Relaxed structures: Pt4Cu3Al3

One point defect at a time was put into Pt4Cu3Al3: Pt vacancy (next to 4 Al and 4 Cu); Pt vacancy (next to 5 Al, 3 Cu and 3 Pt). The perfect cell has 30 atoms. Its lattice was held, and the atoms relaxed.

Pt4Cu3Al3 (P3m1), relaxed in r2SCAN+SOC:
{"group": "P3m1", "cell": {"a": 4.162, "c": 10.241}, "sites": [["Al", "1b", "1/3", "2/3", 0.1764], ["Al", "1b", "1/3", "2/3", 0.6725], ["Al", "1c", "2/3", "1/3", 0.8289], ["Cu", "1a", 0, 0, 0.0038], ["Cu", "1a", 0, 0, 0.4879], ["Cu", "1c", "2/3", "1/3", 0.3288], ["Pt", "1b", "1/3", "2/3", 0.4165], ["Pt", "1b", "1/3", "2/3", 0.9135], ["Pt", "1c", "2/3", "1/3", 0.0853], ["Pt", "1c", "2/3", "1/3", 0.5864]]}

A neutral Pt vacancy (next to 4 Al and 4 Cu) in Pt4Cu3Al3 (P3m1), 30-atom cell, relaxed in r2SCAN:
{"group": "P31m", "cell": {"a": 7.215, "c": 10.251}, "sites": [["Al", "1a", 0, 0, 0.1635], ["Al", "2b", "1/3", "2/3", 0.173], ["Al", "3c", 0, 0.3307, 0.3286], ["Al", "3c", 0, 0.3556, 0.8251], ["Cu", "1a", 0, 0, 0.6934], ["Cu", "2b", "1/3", "2/3", 0.6716], ["Cu", "3c", 0, 0.6619, 0.5139], ["Cu", "3c", 0, 0.6955, 0.9777], ["Pt", "1a", 0, 0, 0.4136], ["Pt", "2b", "1/3", "2/3", 0.4136], ["Pt", "2b", "1/3", "2/3", 0.9203], ["Pt", "3c", 0, 0.3251, 0.5891], ["Pt", "3c", 0, 0.337, 0.0848]]}

A neutral Pt vacancy (next to 4 Al and 4 Cu) in Pt4Cu3Al3 (P3m1), 30-atom cell, relaxed in PBEsol:
{"group": "P31m", "cell": {"a": 7.192, "c": 10.218}, "sites": [["Al", "1a", 0, 0, 0.1614], ["Al", "2b", "1/3", "2/3", 0.1742], ["Al", "3c", 0, 0.3304, 0.3285], ["Al", "3c", 0, 0.3508, 0.8245], ["Cu", "1a", 0, 0, 0.693], ["Cu", "2b", "1/3", "2/3", 0.6727], ["Cu", "3c", 0, 0.6622, 0.5144], ["Cu", "3c", 0, 0.6965, 0.9771], ["Pt", "1a", 0, 0, 0.4153], ["Pt", "2b", "1/3", "2/3", 0.4161], ["Pt", "2b", "1/3", "2/3", 0.9213], ["Pt", "3c", 0, 0.3256, 0.5873], ["Pt", "3c", 0, 0.3389, 0.0838]]}

A neutral Pt vacancy (next to 4 Al and 4 Cu) in Pt4Cu3Al3 (P3m1), 30-atom cell, relaxed in r2SCAN+SOC:
{"group": "P31m", "cell": {"a": 7.209, "c": 10.241}, "sites": [["Al", "1a", 0, 0, 0.1631], ["Al", "2b", "1/3", "2/3", 0.174], ["Al", "3c", 0, 0.3306, 0.3281], ["Al", "3c", 0, 0.356, 0.8248], ["Cu", "1a", 0, 0, 0.6919], ["Cu", "2b", "1/3", "2/3", 0.6724], ["Cu", "3c", 0, 0.6623, 0.5134], ["Cu", "3c", 0, 0.6958, 0.9781], ["Pt", "1a", 0, 0, 0.414], ["Pt", "2b", "1/3", "2/3", 0.4148], ["Pt", "2b", "1/3", "2/3", 0.9214], ["Pt", "3c", 0, 0.3256, 0.5884], ["Pt", "3c", 0, 0.3377, 0.0841]]}

A neutral Pt vacancy (next to 5 Al, 3 Cu and 3 Pt) in Pt4Cu3Al3 (P3m1), 30-atom cell, relaxed in r2SCAN:
{"group": "P31m", "cell": {"a": 7.215, "c": 10.251}, "sites": [["Al", "1a", 0, 0, 0.3447], ["Al", "1a", 0, 0, 0.8427], ["Al", "2b", "1/3", "2/3", 0.324], ["Al", "2b", "1/3", "2/3", 0.8185], ["Al", "3c", 0, 0.6484, 0.1658], ["Cu", "3c", 0, 0.3107, 0.008], ["Cu", "3c", 0, 0.3299, 0.5123], ["Cu", "3c", 0, 0.6628, 0.6693], ["Pt", "1a", 0, 0, 0.5973], ["Pt", "2b", "1/3", "2/3", 0.0803], ["Pt", "2b", "1/3", "2/3", 0.5784], ["Pt", "3c", 0, 0.6614, 0.9145], ["Pt", "3c", 0, 0.6662, 0.4056]]}

A neutral Pt vacancy (next to 5 Al, 3 Cu and 3 Pt) in Pt4Cu3Al3 (P3m1), 30-atom cell, relaxed in PBEsol:
{"group": "P31m", "cell": {"a": 7.192, "c": 10.218}, "sites": [["Al", "1a", 0, 0, 0.34], ["Al", "1a", 0, 0, 0.8417], ["Al", "2b", "1/3", "2/3", 0.3232], ["Al", "2b", "1/3", "2/3", 0.817], ["Al", "3c", 0, 0.6547, 0.1661], ["Cu", "3c", 0, 0.3081, 0.0111], ["Cu", "3c", 0, 0.3302, 0.5124], ["Cu", "3c", 0, 0.6632, 0.6696], ["Pt", "1a", 0, 0, 0.5943], ["Pt", "2b", "1/3", "2/3", 0.0791], ["Pt", "2b", "1/3", "2/3", 0.5765], ["Pt", "3c", 0, 0.6594, 0.915], ["Pt", "3c", 0, 0.6663, 0.408]]}

A neutral Pt vacancy (next to 5 Al, 3 Cu and 3 Pt) in Pt4Cu3Al3 (P3m1), 30-atom cell, relaxed in r2SCAN+SOC:
{"group": "P31m", "cell": {"a": 7.209, "c": 10.241}, "sites": [["Al", "1a", 0, 0, 0.3447], ["Al", "1a", 0, 0, 0.843], ["Al", "2b", "1/3", "2/3", 0.3235], ["Al", "2b", "1/3", "2/3", 0.818], ["Al", "3c", 0, 0.6478, 0.1663], ["Cu", "3c", 0, 0.3102, 0.008], ["Cu", "3c", 0, 0.3298, 0.5121], ["Cu", "3c", 0, 0.6628, 0.6697], ["Pt", "1a", 0, 0, 0.5969], ["Pt", "2b", "1/3", "2/3", 0.0793], ["Pt", "2b", "1/3", "2/3", 0.5776], ["Pt", "3c", 0, 0.6607, 0.9151], ["Pt", "3c", 0, 0.6661, 0.4064]]}
